Relaxed structures: Ti3S2Se4

Biaxial strain was applied to Ti3S2Se4 in the (0001) plane. Positive strain is tensile. The atoms and the rest of the lattice relaxed, so that the only stress is the imposed one.

Ti3S2Se4 (P3m1), relaxed in r2SCAN+D3(BJ) (our DFT code):
{"group": "P3m1", "cell": {"a": 3.489, "c": 17.851}, "sites": [["S", "1b", "1/3", "2/3", 0.416], ["S", "1b", "1/3", "2/3", 0.7451], ["Se", "1b", "1/3", "2/3", 0.0831], ["Se", "1c", "2/3", "1/3", 0.2532], ["Se", "1c", "2/3", "1/3", 0.5823], ["Se", "1c", "2/3", "1/3", 0.9106], ["Ti", "1a", 0, 0, 0.3418], ["Ti", "1a", 0, 0, 0.6709], ["Ti", "1a", 0, 0, 0.9969]]}

Ti3S2Se4 (P3m1), relaxed in LDA (VASP):
{"group": "P3m1", "cell": {"a": 3.397, "c": 17.13}, "sites": [["S", "1b", "1/3", "2/3", 0.4203], ["S", "1b", "1/3", "2/3", 0.7496], ["Se", "1b", "1/3", "2/3", 0.0888], ["Se", "1c", "2/3", "1/3", 0.2481], ["Se", "1c", "2/3", "1/3", 0.5775], ["Se", "1c", "2/3", "1/3", 0.9062], ["Ti", "1a", 0, 0, 0.3414], ["Ti", "1a", 0, 0, 0.6706], ["Ti", "1a", 0, 0, 0.9975]]}

Ti3S2Se4 (P3m1), relaxed in BEEF-vdW (VASP):
{"group": "P3m1", "cell": {"a": 3.517, "c": 19.35}, "sites": [["S", "1b", "1/3", "2/3", 0.4102], ["S", "1b", "1/3", "2/3", 0.7402], ["Se", "1b", "1/3", "2/3", 0.0775], ["Se", "1c", "2/3", "1/3", 0.2581], ["Se", "1c", "2/3", "1/3", 0.5881], ["Se", "1c", "2/3", "1/3", 0.9157], ["Ti", "1a", 0, 0, 0.3418], ["Ti", "1a", 0, 0, 0.6717], ["Ti", "1a", 0, 0, 0.9967]]}

Ti3S2Se4 (P3m1), relaxed in HSE06+D3(BJ) (our DFT code):
{"group": "P3m1", "cell": {"a": 3.434, "c": 17.153}, "sites": [["S", "1b", "1/3", "2/3", 0.4189], ["S", "1b", "1/3", "2/3", 0.7485], ["Se", "1b", "1/3", "2/3", 0.0872], ["Se", "1c", "2/3", "1/3", 0.2495], ["Se", "1c", "2/3", "1/3", 0.579], ["Se", "1c", "2/3", "1/3", 0.9077], ["Ti", "1a", 0, 0, 0.3411], ["Ti", "1a", 0, 0, 0.6705], ["Ti", "1a", 0, 0, 0.9975]]}

Ti3S2Se4 (P3m1), relaxed in optB88-vdW (SIESTA):
{"group": "P3m1", "cell": {"a": 3.529, "c": 18.08}, "sites": [["S", "1b", "1/3", "2/3", 0.4162], ["S", "1b", "1/3", "2/3", 0.7451], ["Se", "1b", "1/3", "2/3", 0.0837], ["Se", "1c", "2/3", "1/3", 0.2528], ["Se", "1c", "2/3", "1/3", 0.5816], ["Se", "1c", "2/3", "1/3", 0.91], ["Ti", "1a", 0, 0, 0.3423], ["Ti", "1a", 0, 0, 0.6712], ["Ti", "1a", 0, 0, 0.9971]]}

Ti3S2Se4 (P3m1), -1% biaxial strain in the (0001) plane, relaxed in r2SCAN+D3(BJ) (our DFT code):
{"group": "P3m1", "cell": {"a": 3.454, "c": 17.954}, "sites": [["S", "1b", "1/3", "2/3", 0.4165], ["S", "1b", "1/3", "2/3", 0.7456], ["Se", "1b", "1/3", "2/3", 0.0833], ["Se", "1c", "2/3", "1/3", 0.253], ["Se", "1c", "2/3", "1/3", 0.5821], ["Se", "1c", "2/3", "1/3", 0.9101], ["Ti", "1a", 0, 0, 0.3418], ["Ti", "1a", 0, 0, 0.6709], ["Ti", "1a", 0, 0, 0.9968]]}

Ti3S2Se4 (P3m1), -1% biaxial strain in the (0001) plane, relaxed in rVV10 (our DFT code):
{"group": "P3m1", "cell": {"a": 3.492, "c": 18.123}, "sites": [["S", "1b", "1/3", "2/3", 0.4172], ["S", "1b", "1/3", "2/3", 0.7458], ["Se", "1b", "1/3", "2/3", 0.0842], ["Se", "1c", "2/3", "1/3", 0.2524], ["Se", "1c", "2/3", "1/3", 0.581], ["Se", "1c", "2/3", "1/3", 0.9088], ["Ti", "1a", 0, 0, 0.3427], ["Ti", "1a", 0, 0, 0.6712], ["Ti", "1a", 0, 0, 0.9966]]}

Ti3S2Se4 (P3m1), -1% biaxial strain in the (0001) plane, relaxed in LDA (VASP):
{"group": "P3m1", "cell": {"a": 3.363, "c": 17.221}, "sites": [["S", "1b", "1/3", "2/3", 0.421], ["S", "1b", "1/3", "2/3", 0.75], ["Se", "1b", "1/3", "2/3", 0.0889], ["Se", "1c", "2/3", "1/3", 0.2481], ["Se", "1c", "2/3", "1/3", 0.5771], ["Se", "1c", "2/3", "1/3", 0.9055], ["Ti", "1a", 0, 0, 0.3416], ["Ti", "1a", 0, 0, 0.6705], ["Ti", "1a", 0, 0, 0.9973]]}

Ti3S2Se4 (P3m1), -1% biaxial strain in the (0001) plane, relaxed in BEEF-vdW (VASP):
{"group": "P3m1", "cell": {"a": 3.481, "c": 19.434}, "sites": [["S", "1b", "1/3", "2/3", 0.4107], ["S", "1b", "1/3", "2/3", 0.7406], ["Se", "1b", "1/3", "2/3", 0.078], ["Se", "1c", "2/3", "1/3", 0.2578], ["Se", "1c", "2/3", "1/3", 0.5877], ["Se", "1c", "2/3", "1/3", 0.9151], ["Ti", "1a", 0, 0, 0.3418], ["Ti", "1a", 0, 0, 0.6716], ["Ti", "1a", 0, 0, 0.9966]]}

Ti3S2Se4 (P3m1), -1% biaxial strain in the (0001) plane, relaxed in HSE06+D3(BJ) (our DFT code):
{"group": "P3m1", "cell": {"a": 3.4, "c": 17.225}, "sites": [["S", "1b", "1/3", "2/3", 0.4195], ["S", "1b", "1/3", "2/3", 0.749], ["Se", "1b", "1/3", "2/3", 0.0874], ["Se", "1c", "2/3", "1/3", 0.2492], ["Se", "1c", "2/3", "1/3", 0.5786], ["Se", "1c", "2/3", "1/3", 0.9073], ["Ti", "1a", 0, 0, 0.3411], ["Ti", "1a", 0, 0, 0.6705], ["Ti", "1a", 0, 0, 0.9974]]}

Ti3S2Se4 (P3m1), -1% biaxial strain in the (0001) plane, relaxed in optB88-vdW (SIESTA):
{"group": "P3m1", "cell": {"a": 3.493, "c": 18.207}, "sites": [["S", "1b", "1/3", "2/3", 0.4167], ["S", "1b", "1/3", "2/3", 0.7455], ["Se", "1b", "1/3", "2/3", 0.0836], ["Se", "1c", "2/3", "1/3", 0.2528], ["Se", "1c", "2/3", "1/3", 0.5816], ["Se", "1c", "2/3", "1/3", 0.9094], ["Ti", "1a", 0, 0, 0.3425], ["Ti", "1a", 0, 0, 0.6712], ["Ti", "1a", 0, 0, 0.9967]]}

Ti3S2Se4 (P3m1), -0.5% biaxial strain in the (0001) plane, relaxed in r2SCAN+D3(BJ) (our DFT code):
{"group": "P3m1", "cell": {"a": 3.471, "c": 17.903}, "sites": [["S", "1b", "1/3", "2/3", 0.4163], ["S", "1b", "1/3", "2/3", 0.7454], ["Se", "1b", "1/3", "2/3", 0.0832], ["Se", "1c", "2/3", "1/3", 0.2531], ["Se", "1c", "2/3", "1/3", 0.5822], ["Se", "1c", "2/3", "1/3", 0.9104], ["Ti", "1a", 0, 0, 0.3418], ["Ti", "1a", 0, 0, 0.6709], ["Ti", "1a", 0, 0, 0.9969]]}

Ti3S2Se4 (P3m1), -0.5% biaxial strain in the (0001) plane, relaxed in rVV10 (our DFT code):
{"group": "P3m1", "cell": {"a": 3.509, "c": 18.065}, "sites": [["S", "1b", "1/3", "2/3", 0.4169], ["S", "1b", "1/3", "2/3", 0.7457], ["Se", "1b", "1/3", "2/3", 0.0842], ["Se", "1c", "2/3", "1/3", 0.2523], ["Se", "1c", "2/3", "1/3", 0.5811], ["Se", "1c", "2/3", "1/3", 0.9091], ["Ti", "1a", 0, 0, 0.3426], ["Ti", "1a", 0, 0, 0.6713], ["Ti", "1a", 0, 0, 0.9968]]}

Ti3S2Se4 (P3m1), -0.5% biaxial strain in the (0001) plane, relaxed in LDA (VASP):
{"group": "P3m1", "cell": {"a": 3.38, "c": 17.174}, "sites": [["S", "1b", "1/3", "2/3", 0.4206], ["S", "1b", "1/3", "2/3", 0.7498], ["Se", "1b", "1/3", "2/3", 0.0888], ["Se", "1c", "2/3", "1/3", 0.2481], ["Se", "1c", "2/3", "1/3", 0.5773], ["Se", "1c", "2/3", "1/3", 0.9058], ["Ti", "1a", 0, 0, 0.3415], ["Ti", "1a", 0, 0, 0.6706], ["Ti", "1a", 0, 0, 0.9974]]}

Ti3S2Se4 (P3m1), -0.5% biaxial strain in the (0001) plane, relaxed in BEEF-vdW (VASP):
{"group": "P3m1", "cell": {"a": 3.499, "c": 19.393}, "sites": [["S", "1b", "1/3", "2/3", 0.4104], ["S", "1b", "1/3", "2/3", 0.7404], ["Se", "1b", "1/3", "2/3", 0.0778], ["Se", "1c", "2/3", "1/3", 0.2579], ["Se", "1c", "2/3", "1/3", 0.5879], ["Se", "1c", "2/3", "1/3", 0.9154], ["Ti", "1a", 0, 0, 0.3417], ["Ti", "1a", 0, 0, 0.6717], ["Ti", "1a", 0, 0, 0.9967]]}

Ti3S2Se4 (P3m1), -0.5% biaxial strain in the (0001) plane, relaxed in HSE06+D3(BJ) (our DFT code):
{"group": "P3m1", "cell": {"a": 3.417, "c": 17.185}, "sites": [["S", "1b", "1/3", "2/3", 0.4192], ["S", "1b", "1/3", "2/3", 0.7488], ["Se", "1b", "1/3", "2/3", 0.0873], ["Se", "1c", "2/3", "1/3", 0.2493], ["Se", "1c", "2/3", "1/3", 0.5788], ["Se", "1c", "2/3", "1/3", 0.9075], ["Ti", "1a", 0, 0, 0.3411], ["Ti", "1a", 0, 0, 0.6706], ["Ti", "1a", 0, 0, 0.9974]]}

Ti3S2Se4 (P3m1), -0.5% biaxial strain in the (0001) plane, relaxed in optB88-vdW (SIESTA):
{"group": "P3m1", "cell": {"a": 3.511, "c": 18.148}, "sites": [["S", "1b", "1/3", "2/3", 0.4164], ["S", "1b", "1/3", "2/3", 0.7454], ["Se", "1b", "1/3", "2/3", 0.0835], ["Se", "1c", "2/3", "1/3", 0.2528], ["Se", "1c", "2/3", "1/3", 0.5818], ["Se", "1c", "2/3", "1/3", 0.9096], ["Ti", "1a", 0, 0, 0.3424], ["Ti", "1a", 0, 0, 0.6713], ["Ti", "1a", 0, 0, 0.9967]]}

Ti3S2Se4 (P3m1), +0.5% biaxial strain in the (0001) plane, relaxed in r2SCAN+D3(BJ) (our DFT code):
{"group": "P3m1", "cell": {"a": 3.506, "c": 17.802}, "sites": [["S", "1b", "1/3", "2/3", 0.4158], ["S", "1b", "1/3", "2/3", 0.7449], ["Se", "1b", "1/3", "2/3", 0.083], ["Se", "1c", "2/3", "1/3", 0.2534], ["Se", "1c", "2/3", "1/3", 0.5824], ["Se", "1c", "2/3", "1/3", 0.9109], ["Ti", "1a", 0, 0, 0.3418], ["Ti", "1a", 0, 0, 0.6708], ["Ti", "1a", 0, 0, 0.997]]}

Ti3S2Se4 (P3m1), +0.5% biaxial strain in the (0001) plane, relaxed in rVV10 (our DFT code):
{"group": "P3m1", "cell": {"a": 3.544, "c": 17.937}, "sites": [["S", "1b", "1/3", "2/3", 0.4164], ["S", "1b", "1/3", "2/3", 0.7454], ["Se", "1b", "1/3", "2/3", 0.0841], ["Se", "1c", "2/3", "1/3", 0.2523], ["Se", "1c", "2/3", "1/3", 0.5813], ["Se", "1c", "2/3", "1/3", 0.9096], ["Ti", "1a", 0, 0, 0.3425], ["Ti", "1a", 0, 0, 0.6714], ["Ti", "1a", 0, 0, 0.997]]}

Ti3S2Se4 (P3m1), +0.5% biaxial strain in the (0001) plane, relaxed in LDA (VASP):
{"group": "P3m1", "cell": {"a": 3.414, "c": 17.091}, "sites": [["S", "1b", "1/3", "2/3", 0.42], ["S", "1b", "1/3", "2/3", 0.7494], ["Se", "1b", "1/3", "2/3", 0.0886], ["Se", "1c", "2/3", "1/3", 0.2482], ["Se", "1c", "2/3", "1/3", 0.5777], ["Se", "1c", "2/3", "1/3", 0.9065], ["Ti", "1a", 0, 0, 0.3413], ["Ti", "1a", 0, 0, 0.6707], ["Ti", "1a", 0, 0, 0.9976]]}

Ti3S2Se4 (P3m1), +0.5% biaxial strain in the (0001) plane, relaxed in BEEF-vdW (VASP):
{"group": "P3m1", "cell": {"a": 3.534, "c": 19.303}, "sites": [["S", "1b", "1/3", "2/3", 0.4097], ["S", "1b", "1/3", "2/3", 0.7399], ["Se", "1b", "1/3", "2/3", 0.0777], ["Se", "1c", "2/3", "1/3", 0.258], ["Se", "1c", "2/3", "1/3", 0.5882], ["Se", "1c", "2/3", "1/3", 0.9162], ["Ti", "1a", 0, 0, 0.3415], ["Ti", "1a", 0, 0, 0.6718], ["Ti", "1a", 0, 0, 0.997]]}

Ti3S2Se4 (P3m1), +0.5% biaxial strain in the (0001) plane, relaxed in HSE06+D3(BJ) (our DFT code):
{"group": "P3m1", "cell": {"a": 3.451, "c": 17.118}, "sites": [["S", "1b", "1/3", "2/3", 0.4187], ["S", "1b", "1/3", "2/3", 0.7482], ["Se", "1b", "1/3", "2/3", 0.087], ["Se", "1c", "2/3", "1/3", 0.2497], ["Se", "1c", "2/3", "1/3", 0.5792], ["Se", "1c", "2/3", "1/3", 0.908], ["Ti", "1a", 0, 0, 0.3411], ["Ti", "1a", 0, 0, 0.6705], ["Ti", "1a", 0, 0, 0.9976]]}

Ti3S2Se4 (P3m1), +0.5% biaxial strain in the (0001) plane, relaxed in optB88-vdW (SIESTA):
{"group": "P3m1", "cell": {"a": 3.546, "c": 18.019}, "sites": [["S", "1b", "1/3", "2/3", 0.4161], ["S", "1b", "1/3", "2/3", 0.7449], ["Se", "1b", "1/3", "2/3", 0.0836], ["Se", "1c", "2/3", "1/3", 0.253], ["Se", "1c", "2/3", "1/3", 0.5817], ["Se", "1c", "2/3", "1/3", 0.9101], ["Ti", "1a", 0, 0, 0.3425], ["Ti", "1a", 0, 0, 0.6711], ["Ti", "1a", 0, 0, 0.997]]}

Ti3S2Se4 (P3m1), +1% biaxial strain in the (0001) plane, relaxed in r2SCAN+D3(BJ) (our DFT code):
{"group": "P3m1", "cell": {"a": 3.524, "c": 17.752}, "sites": [["S", "1b", "1/3", "2/3", 0.4155], ["S", "1b", "1/3", "2/3", 0.7446], ["Se", "1b", "1/3", "2/3", 0.083], ["Se", "1c", "2/3", "1/3", 0.2535], ["Se", "1c", "2/3", "1/3", 0.5826], ["Se", "1c", "2/3", "1/3", 0.9111], ["Ti", "1a", 0, 0, 0.3418], ["Ti", "1a", 0, 0, 0.6708], ["Ti", "1a", 0, 0, 0.9971]]}

Ti3S2Se4 (P3m1), +1% biaxial strain in the (0001) plane, relaxed in rVV10 (our DFT code):
{"group": "P3m1", "cell": {"a": 3.562, "c": 17.861}, "sites": [["S", "1b", "1/3", "2/3", 0.4162], ["S", "1b", "1/3", "2/3", 0.7452], ["Se", "1b", "1/3", "2/3", 0.0842], ["Se", "1c", "2/3", "1/3", 0.2523], ["Se", "1c", "2/3", "1/3", 0.5813], ["Se", "1c", "2/3", "1/3", 0.9098], ["Ti", "1a", 0, 0, 0.3425], ["Ti", "1a", 0, 0, 0.6714], ["Ti", "1a", 0, 0, 0.9971]]}

Ti3S2Se4 (P3m1), +1% biaxial strain in the (0001) plane, relaxed in LDA (VASP):
{"group": "P3m1", "cell": {"a": 3.431, "c": 17.05}, "sites": [["S", "1b", "1/3", "2/3", 0.4196], ["S", "1b", "1/3", "2/3", 0.7492], ["Se", "1b", "1/3", "2/3", 0.0884], ["Se", "1c", "2/3", "1/3", 0.2483], ["Se", "1c", "2/3", "1/3", 0.5779], ["Se", "1c", "2/3", "1/3", 0.9069], ["Ti", "1a", 0, 0, 0.3413], ["Ti", "1a", 0, 0, 0.6708], ["Ti", "1a", 0, 0, 0.9977]]}

Ti3S2Se4 (P3m1), +1% biaxial strain in the (0001) plane, relaxed in BEEF-vdW (VASP):
{"group": "P3m1", "cell": {"a": 3.551, "c": 19.261}, "sites": [["S", "1b", "1/3", "2/3", 0.4094], ["S", "1b", "1/3", "2/3", 0.7396], ["Se", "1b", "1/3", "2/3", 0.0776], ["Se", "1c", "2/3", "1/3", 0.2581], ["Se", "1c", "2/3", "1/3", 0.5884], ["Se", "1c", "2/3", "1/3", 0.9165], ["Ti", "1a", 0, 0, 0.3416], ["Ti", "1a", 0, 0, 0.6718], ["Ti", "1a", 0, 0, 0.9971]]}

Ti3S2Se4 (P3m1), +1% biaxial strain in the (0001) plane, relaxed in HSE06+D3(BJ) (our DFT code):
{"group": "P3m1", "cell": {"a": 3.468, "c": 17.083}, "sites": [["S", "1b", "1/3", "2/3", 0.4184], ["S", "1b", "1/3", "2/3", 0.7479], ["Se", "1b", "1/3", "2/3", 0.0869], ["Se", "1c", "2/3", "1/3", 0.2499], ["Se", "1c", "2/3", "1/3", 0.5794], ["Se", "1c", "2/3", "1/3", 0.9082], ["Ti", "1a", 0, 0, 0.3412], ["Ti", "1a", 0, 0, 0.6705], ["Ti", "1a", 0, 0, 0.9976]]}

Ti3S2Se4 (P3m1), +1% biaxial strain in the (0001) plane, relaxed in optB88-vdW (SIESTA):
{"group": "P3m1", "cell": {"a": 3.564, "c": 17.955}, "sites": [["S", "1b", "1/3", "2/3", 0.4159], ["S", "1b", "1/3", "2/3", 0.7447], ["Se", "1b", "1/3", "2/3", 0.0836], ["Se", "1c", "2/3", "1/3", 0.253], ["Se", "1c", "2/3", "1/3", 0.5817], ["Se", "1c", "2/3", "1/3", 0.9103], ["Ti", "1a", 0, 0, 0.3424], ["Ti", "1a", 0, 0, 0.6711], ["Ti", "1a", 0, 0, 0.9971]]}

Ti3S2Se4 (P3m1), +1% biaxial strain in the (0001) plane, other dimensions held, relaxed in r2SCAN+D3(BJ) (our DFT code):
{"group": "P3m1", "cell": {"a": 3.524, "c": 17.852}, "sites": [["S", "1b", "1/3", "2/3", 0.4151], ["S", "1b", "1/3", "2/3", 0.7443], ["Se", "1b", "1/3", "2/3", 0.0825], ["Se", "1c", "2/3", "1/3", 0.2539], ["Se", "1c", "2/3", "1/3", 0.583], ["Se", "1c", "2/3", "1/3", 0.9115], ["Ti", "1a", 0, 0, 0.3418], ["Ti", "1a", 0, 0, 0.6708], ["Ti", "1a", 0, 0, 0.9971]]}

Ti3S2Se4 (P3m1), +1% biaxial strain in the (0001) plane, other dimensions held, relaxed in rVV10 (our DFT code):
{"group": "P3m1", "cell": {"a": 3.562, "c": 18.005}, "sites": [["S", "1b", "1/3", "2/3", 0.4157], ["S", "1b", "1/3", "2/3", 0.7446], ["Se", "1b", "1/3", "2/3", 0.0836], ["Se", "1c", "2/3", "1/3", 0.2529], ["Se", "1c", "2/3", "1/3", 0.5818], ["Se", "1c", "2/3", "1/3", 0.9104], ["Ti", "1a", 0, 0, 0.3426], ["Ti", "1a", 0, 0, 0.6714], ["Ti", "1a", 0, 0, 0.9971]]}

Ti3S2Se4 (P3m1), +1% biaxial strain in the (0001) plane, other dimensions held, relaxed in LDA (VASP):
{"group": "P3m1", "cell": {"a": 3.431, "c": 17.132}, "sites": [["S", "1b", "1/3", "2/3", 0.4191], ["S", "1b", "1/3", "2/3", 0.749], ["Se", "1b", "1/3", "2/3", 0.088], ["Se", "1c", "2/3", "1/3", 0.2485], ["Se", "1c", "2/3", "1/3", 0.5784], ["Se", "1c", "2/3", "1/3", 0.9072], ["Ti", "1a", 0, 0, 0.3411], ["Ti", "1a", 0, 0, 0.671], ["Ti", "1a", 0, 0, 0.9977]]}

Ti3S2Se4 (P3m1), +1% biaxial strain in the (0001) plane, other dimensions held, relaxed in BEEF-vdW (VASP):
{"group": "P3m1", "cell": {"a": 3.551, "c": 19.338}, "sites": [["S", "1b", "1/3", "2/3", 0.4094], ["S", "1b", "1/3", "2/3", 0.7393], ["Se", "1b", "1/3", "2/3", 0.077], ["Se", "1c", "2/3", "1/3", 0.2587], ["Se", "1c", "2/3", "1/3", 0.5886], ["Se", "1c", "2/3", "1/3", 0.9165], ["Ti", "1a", 0, 0, 0.3419], ["Ti", "1a", 0, 0, 0.6717], ["Ti", "1a", 0, 0, 0.9968]]}

Ti3S2Se4 (P3m1), +1% biaxial strain in the (0001) plane, other dimensions held, relaxed in HSE06+D3(BJ) (our DFT code):
{"group": "P3m1", "cell": {"a": 3.468, "c": 17.161}, "sites": [["S", "1b", "1/3", "2/3", 0.418], ["S", "1b", "1/3", "2/3", 0.7478], ["Se", "1b", "1/3", "2/3", 0.0865], ["Se", "1c", "2/3", "1/3", 0.2501], ["Se", "1c", "2/3", "1/3", 0.5799], ["Se", "1c", "2/3", "1/3", 0.9085], ["Ti", "1a", 0, 0, 0.341], ["Ti", "1a", 0, 0, 0.6707], ["Ti", "1a", 0, 0, 0.9975]]}

Ti3S2Se4 (P3m1), +1% biaxial strain in the (0001) plane, other dimensions held, relaxed in optB88-vdW (SIESTA):
{"group": "P3m1", "cell": {"a": 3.564, "c": 18.081}, "sites": [["S", "1b", "1/3", "2/3", 0.4155], ["S", "1b", "1/3", "2/3", 0.7442], ["Se", "1b", "1/3", "2/3", 0.083], ["Se", "1c", "2/3", "1/3", 0.2536], ["Se", "1c", "2/3", "1/3", 0.5823], ["Se", "1c", "2/3", "1/3", 0.9107], ["Ti", "1a", 0, 0, 0.3425], ["Ti", "1a", 0, 0, 0.6711], ["Ti", "1a", 0, 0, 0.997]]}
